Relaxed structures: N

The crystal structure of N was changed from P63/mmc to P42/mnm or P213. The composition was held, and the atoms and the lattice relaxed within each structure's symmetry.

N (P63/mmc), relaxed in vdW-DF (SIESTA):
{"group": "P6_3/mmc", "cell": {"a": 3.556, "c": 7.466}, "sites": [["N", "4f", "1/3", "2/3", 0.1739]]}

N (P42/mnm), relaxed in LDA (GPAW):
{"group": "P4_2/mnm", "cell": {"a": 3.665, "c": 4.93}, "sites": [["N", "4f", 0.1056, 0.1056, 0]]}

N (P42/mnm), relaxed in vdW-DF (SIESTA):
{"group": "P4_2/mnm", "cell": {"a": 4.017, "c": 5.077}, "sites": [["N", "4f", 0.0999, 0.0999, 0]]}
